Relaxed structures: CdSnSe2

One point defect at a time was put into CdSnSe2: Cd vacancy (site 1 of 2); H interstitial. The perfect cell has 24 atoms. Its lattice was held, and the atoms relaxed.

CdSnSe2 (P-1), relaxed in r2SCAN:
{"group": "P-1", "cell": {"a": 4.143, "b": 7.177, "c": 10.917, "alpha": 108.78, "beta": 100.94, "gamma": 90.0}, "sites": [["Cd", "1a", 0, 0, 0], ["Cd", "2i", 0.1667, 0.8393, 0.3334], ["Se", "2i", 0.0845, 0.41, 0.1674], ["Se", "2i", 0.2569, 0.2382, 0.5102], ["Se", "2i", 0.4106, 0.0832, 0.834], ["Sn", "1e", 0.5, 0.5, 0], ["Sn", "2i", 0.3334, 0.6706, 0.6648]]}

CdSnSe2 (P-1), relaxed in PBEsol:
{"group": "P-1", "cell": {"a": 4.102, "b": 7.075, "c": 10.802, "alpha": 108.67, "beta": 100.95, "gamma": 90.0}, "sites": [["Cd", "1a", 0, 0, 0], ["Cd", "2i", 0.1647, 0.837, 0.3305], ["Se", "2i", 0.0832, 0.4118, 0.168], ["Se", "2i", 0.2534, 0.2376, 0.5095], ["Se", "2i", 0.4237, 0.0831, 0.8343], ["Sn", "1e", 0.5, 0.5, 0], ["Sn", "2i", 0.3302, 0.6698, 0.6631]]}

CdSnSe2 (P-1), relaxed in r2SCAN+D3(BJ):
{"group": "P-1", "cell": {"a": 4.116, "b": 7.125, "c": 10.857, "alpha": 108.83, "beta": 100.93, "gamma": 90.0}, "sites": [["Cd", "1a", 0, 0, 0], ["Cd", "2i", 0.1662, 0.8379, 0.332], ["Se", "2i", 0.0846, 0.4118, 0.1679], ["Se", "2i", 0.2559, 0.2377, 0.5094], ["Se", "2i", 0.4123, 0.0828, 0.8345], ["Sn", "1e", 0.5, 0.5, 0], ["Sn", "2i", 0.3331, 0.67, 0.6641]]}

A neutral Cd vacancy (site 1 of 2) in CdSnSe2 (P-1), 24-atom cell, relaxed in r2SCAN:
23
Lattice="-2.4169 -4.1431 6.7577 -2.4169 4.1431 6.7577 -8.3511 2.0716 -6.7196" pbc="T T T"
Se -8.409 2.047 -1.645
Sn -7.25 -0.049 0.105
Sn -7.198 4.177 0.087
Se -2.47 -0.024 1.719
Se -6.013 -2.106 1.772
Se -9.555 0.065 1.763
Se -5.922 2.116 1.801
Se -9.546 4.099 1.818
Cd -8.426 -2.055 3.313
Cd -8.495 2.06 3.345
Sn -1.208 -2.072 3.379
Sn -1.208 2.072 3.379
Cd -4.69 0.012 3.45
Cd -4.759 4.126 3.483
Se -3.639 -2.027 4.978
Se -7.263 -0.044 4.994
Se -3.63 2.007 5.033
Se -7.172 4.177 5.024
Se -10.715 2.096 5.077
Sn -5.987 -2.106 6.709
Sn -5.935 2.12 6.691
Cd -2.417 0 6.758
Se -4.775 0.024 8.441

A neutral Cd vacancy (site 1 of 2) in CdSnSe2 (P-1), 24-atom cell, relaxed in PBEsol:
23
Lattice="-2.3847 -4.1021 6.6613 -2.3847 4.1021 6.6613 -8.2735 2.0511 -6.6357" pbc="T T T"
Se -8.294 2.034 -1.625
Sn -3.544 2.02 -0.044
Sn -7.132 -0.027 0.093
Se -2.446 -0.018 1.678
Se -9.447 0.059 1.723
Se -5.927 -2.078 1.77
Se -5.863 2.086 1.779
Se -9.443 4.048 1.753
Cd -8.357 -2.04 3.246
Sn -1.192 -2.051 3.331
Cd -8.411 2.041 3.287
Sn -1.192 2.051 3.331
Cd -4.632 0.01 3.4
Cd -4.686 4.091 3.44
Se -3.6 -1.997 4.934
Se -7.18 -0.035 4.908
Se -7.116 4.129 4.917
Se -3.596 1.992 4.964
Se -10.597 2.069 5.009
Sn -5.911 2.078 6.594
Sn -9.499 0.031 6.731
Cd -2.385 0 6.661
Se -4.749 0.017 8.311

A neutral Cd vacancy (site 1 of 2) in CdSnSe2 (P-1), 24-atom cell, relaxed in r2SCAN+D3(BJ):
23
Lattice="-2.3945 -4.1158 6.7103 -2.3945 4.1158 6.7103 -8.3051 2.0579 -6.6837" pbc="T T T"
Se -8.343 2.036 -1.645
Sn -7.194 -0.044 0.093
Sn -7.151 4.148 0.076
Se -2.44 -0.02 1.697
Se -9.5 0.053 1.733
Se -5.963 -2.088 1.763
Se -5.889 2.095 1.784
Se -9.494 4.074 1.776
Cd -8.376 -2.044 3.281
Cd -8.439 2.046 3.311
Sn -1.197 -2.058 3.355
Cd -4.655 0.012 3.426
Sn -1.197 2.058 3.355
Cd -4.718 4.101 3.456
Se -3.6 -2.016 4.961
Se -7.205 -0.037 4.953
Se -3.594 2.005 5.004
Se -10.654 2.078 5.04
Se -7.131 4.146 4.974
Sn -5.9 2.102 6.644
Sn -5.943 -2.091 6.661
Cd -2.394 0 6.71
Se -4.751 0.022 8.382

A neutral H interstitial in CdSnSe2 (P-1), 24-atom cell, relaxed in r2SCAN:
25
Lattice="-2.4169 -4.1431 6.7577 -2.4169 4.1431 6.7577 -8.3511 2.0716 -6.7196" pbc="T T T"
Se -8.357 2.001 -1.653
Sn -7.196 -0.061 0.038
Cd -10.75 2.009 0.011
Cd -10.756 6.165 0.012
Sn -3.752 2.003 0.087
Se -9.518 4.09 1.639
Se -9.591 -0.064 1.716
Se -2.392 -0.08 1.697
Se -5.928 -2.136 1.859
Se -5.952 2.031 1.884
Sn -11.692 4.113 3.215
Cd -8.339 -2.104 3.349
Cd -4.782 -0.052 3.422
Cd -8.396 1.996 3.386
Sn -1.209 2.022 3.36
Cd -4.812 4.084 3.442
H -2.481 -2.161 4.288
Se -7.244 -0.076 4.975
Se -7.265 4.101 4.963
Se -10.765 2.037 5.112
Se -3.603 2.022 5.08
Se -3.794 -2.136 5.233
Sn -5.981 2.024 6.746
Sn -9.512 -0.018 6.754
Se -4.803 -0.034 8.441

A neutral H interstitial in CdSnSe2 (P-1), 24-atom cell, relaxed in PBEsol:
25
Lattice="-2.3847 -4.1021 6.6613 -2.3847 4.1021 6.6613 -8.2735 2.0511 -6.6357" pbc="T T T"
Se -8.264 1.988 -1.645
Sn -7.109 -0.057 0.045
Cd -10.642 1.988 -0.003
Sn -3.733 1.98 0.088
Se -9.391 4.046 1.586
Se -9.497 -0.062 1.676
Se -2.377 -0.077 1.668
Se -5.865 -2.109 1.821
Se -5.911 2.009 1.864
Sn -11.557 4.066 3.149
Cd -8.273 -2.086 3.288
Cd -8.337 1.977 3.334
Sn -1.196 2.002 3.319
Cd -4.706 -0.053 3.376
Cd -4.737 4.047 3.395
H -2.435 -2.144 4.242
Se -7.148 -0.073 4.875
Se -7.181 4.06 4.88
Se -10.654 2.016 5.029
Se -3.554 2.002 5.007
Se -3.765 -2.11 5.167
Sn -5.936 2.002 6.636
Cd -2.378 4.053 6.642
Sn -9.385 -0.023 6.651
Se -4.757 -0.033 8.32

A neutral H interstitial in CdSnSe2 (P-1), 24-atom cell, relaxed in r2SCAN+D3(BJ):
25
Lattice="-2.3945 -4.1158 6.7103 -2.3945 4.1158 6.7103 -8.3051 2.0579 -6.6837" pbc="T T T"
Se -8.301 1.988 -1.657
Sn -7.143 -0.06 0.037
Cd -10.683 1.992 -0.005
Sn -3.726 1.988 0.08
Se -9.45 4.063 1.609
Se -9.532 -0.064 1.688
Se -2.382 -0.08 1.687
Se -5.895 -2.121 1.834
Se -5.928 2.018 1.871
Sn -11.618 4.079 3.181
Cd -8.298 -2.092 3.317
Sn -1.198 2.007 3.34
Cd -4.739 -0.055 3.399
Cd -8.347 1.983 3.352
Cd -4.762 4.06 3.415
H -2.44 -2.139 4.261
Se -7.185 -0.076 4.931
Se -7.207 4.077 4.926
Se -3.572 2.009 5.046
Se -10.688 2.025 5.06
Se -3.776 -2.12 5.203
Sn -9.439 -0.023 6.705
Sn -5.946 2.011 6.692
Cd -2.384 4.069 6.682
Se -4.769 -0.031 8.386
